Relaxed structures: Pb2SSe

Biaxial strain was applied to Pb2SSe in the (0001) plane. Positive strain is tensile. Indices refer to the conventional cell of the ordered crystal (R-3m). On the cubic axes of the simpler crystal in which S and Se aren't told apart, (0001) is of the type {111}. The atoms and the rest of the lattice relaxed, so that the only stress is the imposed one.

Pb2SSe (R-3m), -1.5% biaxial strain in the (0001) plane, relaxed in PBE (VASP):
{"group": "R-3m", "cell": {"a": 4.257, "c": 21.495}, "sites": [["Pb", "6c", 0, 0, 0.2469], ["S", "3b", 0, 0, 0.5], ["Se", "3a", 0, 0, 0]]}

Pb2SSe (R-3m), -0.75% biaxial strain in the (0001) plane, relaxed in PBE (VASP):
{"group": "R-3m", "cell": {"a": 4.289, "c": 21.336}, "sites": [["Pb", "6c", 0, 0, 0.2468], ["S", "3b", 0, 0, 0.5], ["Se", "3a", 0, 0, 0]]}

Pb2SSe (R-3m), +0.75% biaxial strain in the (0001) plane, relaxed in PBE (VASP):
{"group": "R-3m", "cell": {"a": 4.354, "c": 21.018}, "sites": [["Pb", "6c", 0, 0, 0.2468], ["S", "3b", 0, 0, 0.5], ["Se", "3a", 0, 0, 0]]}

Pb2SSe (R-3m), +1.5% biaxial strain in the (0001) plane, relaxed in PBE (VASP):
{"group": "R-3m", "cell": {"a": 4.387, "c": 20.858}, "sites": [["Pb", "6c", 0, 0, 0.2468], ["S", "3b", 0, 0, 0.5], ["Se", "3a", 0, 0, 0]]}

Pb2SSe (R-3m), +1.5% biaxial strain in the (0001) plane, other dimensions held, relaxed in PBE (VASP):
{"group": "R-3m", "cell": {"a": 4.387, "c": 21.177}, "sites": [["Pb", "6c", 0, 0, 0.2468], ["S", "3b", 0, 0, 0.5], ["Se", "3a", 0, 0, 0]]}
